Relaxed structures: In2SeS

Sheets with different numbers of (010) layers were taken from layered In2SeS, stacked as in the bulk. Indices refer to the conventional cell of the ordered crystal (Imm2). On the hexagonal axes of the simpler crystal in which S and Se aren't told apart, (010) is of the type {0001}. Each sheet stands free in vacuum, and its atoms and in-plane lattice relaxed.

A sheet of In2SeS (Imm2), 1 layer, relaxed in r2SCAN+D3(BJ):
8
Lattice="3.9407 0 0 0 6.8164 0 0 0 18.4832" pbc="T T F"
Se 1.97 1.184 6.533
S 0 4.592 6.715
In 0 2.334 7.847
In 1.97 5.713 7.846
In 0 2.334 10.636
In 1.97 5.713 10.637
S 0 4.592 11.768
Se 1.97 1.184 11.95

A sheet of In2SeS (Imm2), 1 layer, relaxed in rVV10:
8
Lattice="4.0108 0 0 0 6.9379 0 0 0 18.4832" pbc="T T F"
Se 2.005 1.205 6.48
S 0 4.674 6.675
In 0 2.376 7.825
In 2.005 5.814 7.824
In 0 2.376 10.658
In 2.005 5.814 10.659
S 0 4.674 11.809
Se 2.005 1.205 12.003

A sheet of In2SeS (Imm2), 2 layers, relaxed in r2SCAN+D3(BJ):
16
Lattice="3.9437 0 0 0 6.8205 0 0 0 26.8059" pbc="T T F"
Se 1.972 1.18 6.514
S 0 4.594 6.694
In 0 2.334 7.822
In 1.972 5.711 7.828
In 0 2.335 10.609
In 1.972 5.71 10.619
S 0 4.589 11.747
Se 1.972 1.185 11.915
Se 1.972 5.634 14.887
S 0 2.232 15.056
In 1.972 1.11 16.182
In 0 4.485 16.195
In 1.972 1.081 18.972
In 0 4.516 18.983
S 1.972 5.642 20.106
Se 0 2.226 20.291

A sheet of In2SeS (Imm2), 2 layers, relaxed in rVV10:
16
Lattice="4.0183 0 0 0 6.9488 0 0 0 26.8059" pbc="T T F"
Se 2.009 1.201 6.474
S 0 4.679 6.665
In 0 2.379 7.811
In 2.009 5.817 7.815
In 0 2.382 10.644
In 2.009 5.818 10.652
S 0 4.676 11.801
Se 2.009 1.209 11.979
Se 2.009 5.738 14.822
S 0 2.273 15.002
In 2.009 1.129 16.149
In 0 4.568 16.159
In 2.009 1.102 18.986
In 0 4.602 18.993
S 2.009 5.749 20.132
Se 0 2.268 20.333
